Crystal record: SnMo2CGe2 (I-4m2)

SnMo2CGe2 was modelled from SnSi2CGe2 (I-4m2; itself made from SiGe by substitution) by replacing Si by Mo.

PBEsol: plane-wave DFT (our DFT code), gave the structure
HSE06: hybrid DFT (our DFT code), relaxed for itself
r2SCAN: meta-GGA DFT (our DFT code), relaxed for itself

Computing times, on virtual CPUs of a shared AMD EPYC server
Method | k-points | One run
PBEsol (our DFT code) | 11×11×11 | 91 s on 1 CPU
r2SCAN (our DFT code) | 11×11×11 | 60 s on 1 CPU
MS-B86bl (VASP) | 11×11×11 | not given
HSE06 (our DFT code) | 9×9×9 | 84 s on 8 CPUs
PBEsol+DMFT (w2dynamics) | 10×10×10 | not given
One run is the wall time to compute the 6-atom cell from scratch, at fixed geometry with those k-points, plus any analysis of its bands, orbitals and charges, which differs between methods. DMFT's k-points and times are for primitive cells, which can have fewer atoms, and one run covers its bands and all the iterations of its loop.

The cell's proportions changed by 36% as it relaxed. A machine-learned potential finds that this structure, once disturbed, distorts and gains at least 140 meV per atom. The formation energy's elemental references include diamond-cubic C. HSE06 tends to make a metal's bands too wide and its moments too large, so a GGA is often nearer to measurement. The density of states is a broadened average over interpolated bands, and can be 20% or more from the value at the Fermi level itself.

Tetragonal, I-4m2 (No. 119), with a = 3.331 Å, c = 20.506 Å
C 2d (1/2, 0, 1/4)
Mo 4e (0, 0, 0.2006)
Ge 4f (0, 1/2, 0.1062)
Sn 2b (0, 0, 1/2)

Property | PBEsol | HSE06 | r2SCAN
Formation energy (eV/atom) | 0.448 | 0.543 | 0.469
Volume per atom (Å³) | 18.96 | 19.13 | 19.45
Bulk modulus (GPa) | n/a | n/a | 93
Density of states at E_F (states/eV per atom) | 0.55 | 0.41 | 0.54
Shear modulus (GPa) | n/a | n/a | 17
Highest phonon at Γ (cm⁻¹) | 656 | 658 | 628

It has no band gap in PBEsol, and the states at the Fermi level are mainly Mo d. It has none in HSE06 either. The machine-learned potential SevenNet-l3i5 has no result, as it relaxes the parent to another structure. Dynamical mean-field theory (PBEsol+DMFT in w2dynamics; U = 3.2 eV and J = 0.53 eV on Mo d) describes the paramagnet at 600 K. Such results depend on U and J. The paramagnet is a Fermi liquid. It has a mass enhancement of 1.1 and no large unscreened d moment.

At 0 K, PBEsol finds it unstable, with imaginary vibration at the zone centre (down to 30i cm⁻¹), though r2SCAN finds no imaginary vibration at the zone centre. In PBEsol it is unstable against its elements.